Relaxed structures: Li2EuGeS4

Biaxial strain was applied to Li2EuGeS4 in the (100) plane. Positive strain is tensile. The atoms and the rest of the lattice relaxed, so that the only stress is the imposed one.

Li2EuGeS4 (I-42m), spin-polarized, relaxed in PBEsol (VASP):
{"group": "I-42m", "cell": {"a": 6.488, "c": 7.449}, "sites": [["Eu", "2a", 0, 0, 0], ["Ge", "2b", 0, 0, 0.5], ["Li", "4d", 0, 0.5, 0.25], ["S", "8i", 0.2, 0.2, 0.3311]]}

Li2EuGeS4 (I-42m), -0.75% biaxial strain in the (100) plane, spin-polarized, relaxed in PBEsol (VASP):
{"group": "I222", "cell": {"a": 6.44, "b": 6.519, "c": 7.392}, "sites": [["Eu", "2a", 0, 0, 0], ["Ge", "2c", 0, 0, 0.5], ["Li", "4j", 0, 0.5, 0.2499], ["S", "8k", 0.2009, 0.2, 0.6694]]}

Li2EuGeS4 (I-42m), +0.75% biaxial strain in the (100) plane, spin-polarized, relaxed in PBEsol (VASP):
{"group": "I222", "cell": {"a": 6.46, "b": 6.537, "c": 7.504}, "sites": [["Eu", "2a", 0, 0, 0], ["Ge", "2c", 0, 0, 0.5], ["Li", "4j", 0, 0.5, 0.2498], ["S", "8k", 0.2, 0.1992, 0.3317]]}

Li2EuGeS4 (I-42m), +1.5% biaxial strain in the (100) plane, spin-polarized, relaxed in PBEsol (VASP):
{"group": "I222", "cell": {"a": 6.43, "b": 6.586, "c": 7.56}, "sites": [["Eu", "2a", 0, 0, 0], ["Ge", "2c", 0, 0, 0.5], ["Li", "4j", 0, 0.5, 0.2496], ["S", "8k", 0.2001, 0.1984, 0.3323]]}

Li2EuGeS4 (I-42m), +1.5% biaxial strain in the (100) plane, other dimensions held, spin-polarized, relaxed in PBEsol (VASP):
{"group": "I222", "cell": {"a": 6.488, "b": 6.586, "c": 7.56}, "sites": [["Eu", "2a", 0, 0, 0], ["Ge", "2c", 0, 0, 0.5], ["Li", "4j", 0, 0.5, 0.2496], ["S", "8k", 0.199, 0.198, 0.332]]}
